Cs2PtCl3I3 (R3m)

The starting structure is that of Cs2PtI6 (Fm-3m), with half of the I replaced by Cl in one ordered arrangement.

We optimised the atoms and lattice with plane-wave PBE in Quantum ESPRESSO, keeping the symmetry. We then ran the hybrid PBE0@PBE (GPAW) on the result. For comparison we relaxed it with the machine-learned potential SevenNet-l3i5.

Computing times, on virtual CPUs of a shared server
Method | k-points | One run
PBE (Quantum ESPRESSO) | 4×4×4 | 3.1 min on 4 CPUs
PBE0@PBE (GPAW) | 2×2×2 | not given
SevenNet-l3i5 | n/a | under 1 s on 1 CPU
One run is the wall time to compute the 9-atom cell from scratch, at fixed geometry with those k-points, plus any analysis of its bands, orbitals and charges, which differs between methods.

Spin-orbit coupling is left out of the properties listed below, though the crystal holds I and Pt. The formation energy's elemental references include the I2 molecule.

The crystal is trigonal (R3m). Its primitive cell in extended XYZ format, in Å:
9
Lattice="4.0163 2.3188 6.4559 -4.0163 2.3188 6.4559 0 -4.6376 6.4559" pbc="T T T"
Cl 0 -2.683 7.924
Cl -2.324 1.342 7.924
Cl 2.324 1.342 7.924
I 0 2.458 11.456
I -2.128 -1.229 11.456
I 2.128 -1.229 11.456
Cs 0 0 14.568
Cs 0 0 4.682
Pt 0 0 0.081

Pt has 3 Cl at 2.40 and 3 I at 2.67 Å.

Band gap (eV): PBE gives 1.18, PBE0@PBE gives 2.74
Formation energy (eV/atom): PBE gives −1.123, SevenNet-l3i5 gives −1.108
Volume per atom (Å³): PBE gives 40.08, SevenNet-l3i5 gives 39.62
Harmonic-mean electron mass (m_e): PBE gives 0.736
Harmonic-mean hole mass (m_e): PBE gives 1.27
Highest TO phonon at Γ (cm⁻¹): PBE gives 282, SevenNet-l3i5 gives 280

In PBE the gap is indirect; the valence edge is mainly I p.

At 0 K, PBE finds a vibration that is very soft or unstable.